Relaxed structures: Bi2Se3

In a sheet of Bi2Se3, every Se atom was replaced by S or Te. Each began in the structure of Bi2Se3, and the atoms and the in-plane lattice relaxed within its symmetry.

A sheet of Bi2Se3, relaxed in r2SCAN (our DFT code):
10
Lattice="10.3307 0 0 0 4.1425 0 0 0 18.2553" pbc="T T F"
Se 8.568 3.107 6.04
Bi 10.039 1.036 7.224
Se 5.032 1.036 7.325
Bi 6.664 3.107 8.351
Se 1.67 3.107 8.714
Se 8.661 1.036 9.541
Bi 3.667 1.036 9.904
Se 5.298 3.107 10.93
Bi 0.292 3.107 11.031
Se 1.763 1.036 12.216

A sheet of Bi2Se3, relaxed in r2SCAN+D3(BJ) (VASP):
10
Lattice="9.9632 0 0 0 4.1278 0 0 0 18.2553" pbc="T T F"
Se 8.341 3.096 5.967
Bi 9.795 1.032 7.179
Se 4.695 1.032 7.332
Bi 6.404 3.096 8.262
Se 1.631 3.096 8.8
Se 8.332 1.032 9.455
Bi 3.559 1.032 9.994
Se 5.268 3.096 10.924
Bi 0.169 3.096 11.076
Se 1.622 1.032 12.288

A sheet of Bi2S3, relaxed in r2SCAN (our DFT code):
10
Lattice="9.3424 0 0 0 4.0125 0 0 0 19.0883" pbc="T T F"
S 8.206 3.009 6.366
Bi 0.115 1.003 7.546
S 4.161 1.003 8.01
Bi 5.994 3.009 8.561
S 1.515 3.009 9.527
S 7.828 1.003 9.561
Bi 3.348 1.003 10.528
S 5.181 3.009 11.078
Bi 9.227 3.009 11.543
S 1.137 1.003 12.722

A sheet of Bi2S3, relaxed in PBEsol (our DFT code):
10
Lattice="9.0232 0 0 0 3.9914 0 0 0 19.0883" pbc="T T F"
S 7.926 2.994 6.414
Bi 0.193 0.998 7.59
S 3.964 0.998 7.994
Bi 5.786 2.994 8.52
S 1.464 2.994 9.501
S 7.559 0.998 9.587
Bi 3.237 0.998 10.568
S 5.059 2.994 11.095
Bi 8.83 2.994 11.498
S 1.097 0.998 12.674

A sheet of Bi2S3, relaxed in r2SCAN+D3(BJ) (VASP):
10
Lattice="9.1475 0 0 0 4.0001 0 0 0 19.0883" pbc="T T F"
S 8.045 3 6.376
Bi 0.176 1 7.553
S 4.038 1 8.001
Bi 5.869 3 8.533
S 1.474 3 9.532
S 7.673 1 9.556
Bi 3.278 1 10.555
S 5.11 3 11.087
Bi 8.972 3 11.536
S 1.103 1 12.712

A sheet of Bi2Te3, relaxed in r2SCAN+D3(BJ) (VASP):
10
Lattice="10.7759 0 0 0 4.3713 0 0 0 19.8983" pbc="T T F"
Te 8.887 3.278 6.62
Te 5.178 1.093 7.977
Bi 10.448 1.093 7.979
Bi 6.943 3.278 9.124
Te 1.825 3.278 9.422
Te 8.95 1.093 10.476
Bi 3.833 1.093 10.775
Bi 0.328 3.278 11.92
Te 5.598 3.278 11.921
Te 1.889 1.093 13.278

A sheet of Bi2S3, held on the lattice of Bi2Se3, relaxed in r2SCAN (our DFT code) (doubtful: two programs disagree under PBEsol):
10
Lattice="10.3313 0 0 0 4.1425 0 0 0 18.2553" pbc="T T F"
S 8.542 3.107 6.384
Bi 10.007 1.036 7.335
S 5.387 1.036 7.479
Bi 6.747 3.107 8.52
S 1.524 3.107 8.67
S 8.807 1.036 9.585
Bi 3.585 1.036 9.736
S 4.944 3.107 10.776
Bi 0.324 3.107 10.92
S 1.789 1.036 11.871

A sheet of Bi2S3, held on the lattice of Bi2Se3, relaxed in PBEsol (our DFT code) (doubtful: two programs disagree under PBEsol):
10
Lattice="10.0943 0 0 0 4.1023 0 0 0 18.2553" pbc="T T F"
S 8.365 3.077 6.359
Bi 9.809 1.026 7.345
S 5.202 1.026 7.467
Bi 6.588 3.077 8.514
S 1.526 3.077 8.669
S 8.568 1.026 9.587
Bi 3.506 1.026 9.742
S 4.892 3.077 10.788
Bi 0.286 3.077 10.91
S 1.729 1.026 11.897

A sheet of Bi2S3, held on the lattice of Bi2Se3, relaxed in r2SCAN+D3(BJ) (VASP):
10
Lattice="9.9635 0 0 0 4.1275 0 0 0 18.2553" pbc="T T F"
S 8.331 3.096 6.28
Bi 9.742 1.032 7.298
S 5.003 1.032 7.452
Bi 6.467 3.096 8.417
S 1.539 3.096 8.753
S 8.425 1.032 9.502
Bi 3.497 1.032 9.839
S 4.96 3.096 10.803
Bi 0.222 3.096 10.958
S 1.633 1.032 11.976
